Relaxed structures: Hf4SnGeSi2O16

Biaxial strain was applied to Hf4SnGeSi2O16 in the (001) plane. Positive strain is tensile. Indices refer to the conventional cell of the ordered crystal (P-4m2). The atoms and the rest of the lattice relaxed, so that the only stress is the imposed one.

Hf4SnGeSi2O16 (P-4m2), -0.75% biaxial strain in the (001) plane, relaxed in PBE (VASP):
{"group": "P-4m2", "cell": {"a": 6.656, "c": 6.335}, "sites": [["Ge", "1d", 0, 0, 0.5], ["Hf", "1a", 0, 0, 0], ["Hf", "1c", 0.5, 0.5, 0.5], ["Hf", "2g", 0, 0.5, 0.2779], ["O", "4j", 0, 0.1884, 0.3062], ["O", "4j", 0, 0.3146, 0.9334], ["O", "4k", 0.182, 0.5, 0.583], ["O", "4k", 0.303, 0.5, 0.2221], ["Si", "2g", 0, 0.5, 0.7615], ["Sn", "1b", 0.5, 0.5, 0]]}

Hf4SnGeSi2O16 (P-4m2), +0.75% biaxial strain in the (001) plane, relaxed in PBE (VASP):
{"group": "P-4m2", "cell": {"a": 6.757, "c": 6.267}, "sites": [["Ge", "1d", 0, 0, 0.5], ["Hf", "1a", 0, 0, 0], ["Hf", "1c", 0.5, 0.5, 0.5], ["Hf", "2g", 0, 0.5, 0.275], ["O", "4j", 0, 0.1877, 0.3049], ["O", "4j", 0, 0.3164, 0.936], ["O", "4k", 0.1807, 0.5, 0.5831], ["O", "4k", 0.3031, 0.5, 0.223], ["Si", "2g", 0, 0.5, 0.7622], ["Sn", "1b", 0.5, 0.5, 0]]}

Hf4SnGeSi2O16 (P-4m2), +1.5% biaxial strain in the (001) plane, relaxed in PBE (VASP):
{"group": "P-4m2", "cell": {"a": 6.807, "c": 6.236}, "sites": [["Ge", "1d", 0, 0, 0.5], ["Hf", "1a", 0, 0, 0], ["Hf", "1c", 0.5, 0.5, 0.5], ["Hf", "2g", 0, 0.5, 0.2737], ["O", "4j", 0, 0.1873, 0.3042], ["O", "4j", 0, 0.3174, 0.9373], ["O", "4k", 0.18, 0.5, 0.5831], ["O", "4k", 0.3033, 0.5, 0.2234], ["Si", "2g", 0, 0.5, 0.7625], ["Sn", "1b", 0.5, 0.5, 0]]}

Hf4SnGeSi2O16 (P-4m2), +1.5% biaxial strain in the (001) plane, other dimensions held, relaxed in PBE (VASP):
{"group": "P-4m2", "cell": {"a": 6.807, "c": 6.3}, "sites": [["Ge", "1d", 0, 0, 0.5], ["Hf", "1a", 0, 0, 0], ["Hf", "1c", 0.5, 0.5, 0.5], ["Hf", "2g", 0, 0.5, 0.2764], ["O", "4j", 0, 0.1874, 0.305], ["O", "4j", 0, 0.3168, 0.9356], ["O", "4k", 0.1796, 0.5, 0.5827], ["O", "4k", 0.3037, 0.5, 0.2235], ["Si", "2g", 0, 0.5, 0.7624], ["Sn", "1b", 0.5, 0.5, 0]]}
